Relaxed structures: RhCo2Ni9

In RhCo2Ni9, one Rh atom in 4 was replaced by Pt or Au. All runs used one cell of 48 atoms, in which the atoms and the lattice relaxed.

Pt substituting for Rh in RhCo2Ni9 (P4/mmm), 1 in 4, spin-polarized, relaxed in PBEsol:
{"group": "I4/mmm", "cell": {"a": 7.016, "c": 20.959}, "sites": [["Co", "4e", 0, 0, 0.1683], ["Co", "4e", 0, 0, 0.3319], ["Co", "8g", 0, 0.5, 0.1681], ["Ni", "8h", 0.2482, 0.2482, 0.5], ["Ni", "16m", 0.2498, 0.2498, 0.3313], ["Ni", "16n", 0, 0.2497, 0.4127], ["Ni", "16n", 0, 0.25, 0.25], ["Ni", "16n", 0, 0.2517, 0.0878], ["Pt", "2a", 0, 0, 0], ["Rh", "2b", 0, 0, 0.5], ["Rh", "4c", 0, 0.5, 0]]}

Pt substituting for Rh in RhCo2Ni9 (P4/mmm), 1 in 4, spin-polarized, relaxed in r2SCAN:
{"group": "I4/mmm", "cell": {"a": 7.117, "c": 20.79}, "sites": [["Co", "4e", 0, 0, 0.169], ["Co", "4e", 0, 0, 0.3313], ["Co", "8g", 0, 0.5, 0.1684], ["Ni", "8h", 0.2484, 0.2484, 0.5], ["Ni", "16m", 0.2498, 0.2498, 0.3315], ["Ni", "16n", 0, 0.2497, 0.4125], ["Ni", "16n", 0, 0.2502, 0.25], ["Ni", "16n", 0, 0.2515, 0.088], ["Pt", "2a", 0, 0, 0], ["Rh", "2b", 0, 0, 0.5], ["Rh", "4c", 0, 0.5, 0]]}

Au substituting for Rh in RhCo2Ni9 (P4/mmm), 1 in 4, spin-polarized, relaxed in PBEsol:
{"group": "I4/mmm", "cell": {"a": 7.022, "c": 20.988}, "sites": [["Au", "2a", 0, 0, 0], ["Co", "4e", 0, 0, 0.168], ["Co", "4e", 0, 0, 0.3319], ["Co", "8g", 0, 0.5, 0.1684], ["Ni", "8h", 0.246, 0.246, 0.5], ["Ni", "16m", 0.2496, 0.2496, 0.3311], ["Ni", "16n", 0, 0.2496, 0.4126], ["Ni", "16n", 0, 0.2498, 0.2498], ["Ni", "16n", 0, 0.254, 0.0885], ["Rh", "2b", 0, 0, 0.5], ["Rh", "4c", 0, 0.5, 0]]}

Au substituting for Rh in RhCo2Ni9 (P4/mmm), 1 in 4, spin-polarized, relaxed in r2SCAN:
{"group": "I4/mmm", "cell": {"a": 7.119, "c": 20.835}, "sites": [["Au", "2a", 0, 0, 0], ["Co", "4e", 0, 0, 0.1686], ["Co", "4e", 0, 0, 0.3315], ["Co", "8g", 0, 0.5, 0.169], ["Ni", "8h", 0.2462, 0.2462, 0.5], ["Ni", "16m", 0.2498, 0.2498, 0.3313], ["Ni", "16n", 0, 0.2498, 0.4123], ["Ni", "16n", 0, 0.2501, 0.2499], ["Ni", "16n", 0, 0.2545, 0.0889], ["Rh", "2b", 0, 0, 0.5], ["Rh", "4c", 0, 0.5, 0]]}
